Crystal record: ScCoBC (Pmm2)

This crystal was modelled from ScCoC2 (Amm2) by making a 1 + 1 superlattice of C and B (001) planes (on the ordered crystal's own axes).

How was it computed?
Our DFT code relaxed the cell in PBEsol, with our DFT code's soft PAW datasets, plane waves to 420 eV, Gaussian smearing of 0.1 eV. A copy was also relaxed with the hybrid HSE06 (our DFT code) and the machine-learned potential MACE-MPA-0.

Computing times, on virtual CPUs of a shared AMD EPYC server
Method | k-points | One run
PBEsol (our DFT code) | 12×9×7 | 58 s on 1 CPU
r2SCAN (our DFT code) | 12×9×7 | 52 s on 1 CPU
TASK (VASP) | 12×9×7 | not given
HISS (our DFT code) | 11×9×7 | 92 s on 8 CPUs
HSE06 (our DFT code) | 11×9×7 | 64 s on 8 CPUs
RPA@r2SCAN (VASP) | n/a | not given
MACE-MPA-0 | n/a | under 1 s on 1 CPU
One run is the wall time to compute the 8-atom cell from scratch, at fixed geometry with those k-points, plus any analysis of its bands, orbitals and charges, which differs between methods. The RPA's time for a cell covers about twenty starts of its program, on the primitive cell and several k-meshes, which count as one run.

A machine-learned potential finds that this structure, once disturbed, distorts and gains at least 8 meV per atom. The properties listed below are for a state with no moment on Co. The formation energy's elemental references include diamond-cubic C. HSE06 tends to make a metal's bands too wide and its moments too large, so a GGA is often nearer to measurement. The density of states is a broadened average over interpolated bands, and can be 20% or more from the value at the Fermi level itself.

What does the calculation predict?
Formation energy (eV/atom): PBEsol gives −0.360, HSE06 gives −0.192, MACE-MPA-0 gives −0.331
Volume per atom (Å³): PBEsol gives 10.73, HSE06 gives 11.02, MACE-MPA-0 gives 11.04
Bulk modulus (GPa): PBEsol gives 159, HSE06 gives 168, MACE-MPA-0 gives 135
Density of states within 0.4 eV of E_F (states/eV per atom): PBEsol gives 0.56, HSE06 gives 0.32
Shear modulus (GPa): PBEsol gives 69, HSE06 gives 48, MACE-MPA-0 gives 71

It has no band gap in PBEsol. It has none in HISS or HSE06 either.

What is known of its stability?
At 0 K, PBEsol finds no imaginary vibration at the zone centre, though MACE-MPA-0 finds it unstable, with imaginary vibration in a supercell of 32 atoms (down to 109i cm⁻¹). The RPA's numerical error is about 5 meV per atom in a crystal with a clear gap and 15 in one without, or at times three times that, so it doesn't resolve smaller differences. Its formation energies count from magnetic elements whose own energies can be 0.1 to 0.2 eV per atom off. In RPA@r2SCAN (VASP), at the PBEsol geometry and so with some strain energy, this crystal's formation energy from the elements is −0.278 eV/atom.

Where are the atoms?
Orthorhombic, Pmm2 (No. 25), with a = 3.228 Å, b = 4.577 Å, c = 5.807 Å
B 2h (1/2, 0.177, 0.311)
C 2h (1/2, 0.350, 0.795)
Sc 1a (0, 0, 0.998), 1b (0, 1/2, 0.512)
Co 1d (1/2, 1/2, 0.115), 1c (1/2, 0, 0.622)